RuCo5Ni2Al18 (Cm)

The starting structure is that of Co5Ni3Al18 (Cm), with the Ni on one of its sites replaced by Ru.

Method
VASP relaxed the atoms and the lattice in PBE, with PBE PAW potentials (Al, Co, Ni_pv, Ru_pv), a 520 eV cutoff, Gaussian smearing of 0.1 eV and 7×7×2 k-points along the computed cell's own vectors. The spins are collinear and spin–orbit coupling is left out, so no moment has an orbital part. An atom's moment is the part within a sphere round it, so the atoms' moments needn't add up to the cell's.

Computing times, on virtual CPUs of a shared server
Method | k-points | Work | Runs | Total CPU time
PBE (VASP) | 7×7×2 | 1 cell of 26 atoms, relaxed | 5 | 7.8 h
A total includes any relaxation, mostly from another method's geometry, and further runs for band edges, spin states, other properties or references, whose cells and meshes can differ.

The PBE formation energy is against the pure elements, each relaxed by the same method, and has no fitted corrections. In a test on known compounds, such values lay typically 0.05 eV per atom from measured enthalpies, and over 0.18 in one case of ten. It doesn't show whether the crystal is stable against other compounds.

Structure
The crystal is monoclinic (Cm). Its 26-atom cell in JSON:
{"lattice_angstrom": [[6.1402, -2.0261, -0.0184], [6.1402, 2.0261, -0.0184], [-4.2499, 0.0, 14.7629]], "species": ["Al", "Al", "Al", "Al", "Al", "Al", "Al", "Al", "Al", "Al", "Al", "Al", "Al", "Al", "Al", "Al", "Al", "Al", "Co", "Co", "Co", "Co", "Co", "Ni", "Ni", "Ru"], "fractional": [[0.6874, 0.6874, 0.2638], [0.6798, 0.6798, 0.7714], [0.3241, 0.3241, 0.2225], [0.3178, 0.3178, 0.7283], [0.4921, 0.4921, 0.3758], [0.5035, 0.5035, 0.8677], [0.494, 0.494, 0.1315], [0.4947, 0.4947, 0.6313], [0.29, 0.29, 0.3976], [0.3022, 0.3022, 0.9068], [0.7038, 0.7038, 0.093], [0.698, 0.698, 0.5951], [0.0356, 0.0356, 0.2741], [0.9979, 0.9979, 0.7494], [0.9019, 0.9019, 0.029], [0.9007, 0.9007, 0.5243], [0.0933, 0.0933, 0.4765], [0.095, 0.095, 0.974], [0.8857, 0.8857, 0.3523], [0.886, 0.886, 0.8539], [0.1149, 0.1149, 0.1448], [0.1125, 0.1125, 0.6473], [0.2931, 0.2931, 0.0607], [0.2937, 0.2937, 0.5642], [0.7052, 0.7052, 0.9346], [0.697, 0.697, 0.43]]}

Spin moments in μB, in the same order of atoms:
PBE: 0.00 0.00 0.00 0.00 0.00 0.00 0.00 0.00 0.00 0.00 0.00 0.00 0.00 0.00 0.00 0.00 0.00 0.00 0.00 0.00 0.00 0.00 0.00 0.00 0.00 0.00

Results
Property | Method and value
Net spin moment of the 26-atom cell | PBE gives 0.00 μB
Formation energy | PBE gives −0.473 eV/atom
Volume | PBE gives 14.12 Å³ per atom

In PBE the state given has no atom with a moment of 0.1 μB or more, and no gap or one of under 0.1 eV. Its spins started with sizes of 2.5 μB on Co and 1.5 μB on Ni. The crystal was first relaxed from a start with parallel spins, and two other patterns of signs were then tried at that geometry. Both ended with much the same moments as the first. An order that wasn't tried may lie lower. The relaxation kept the symmetry of the atoms and their starting spins. Any distortions of under 0.02 Å were then averaged out.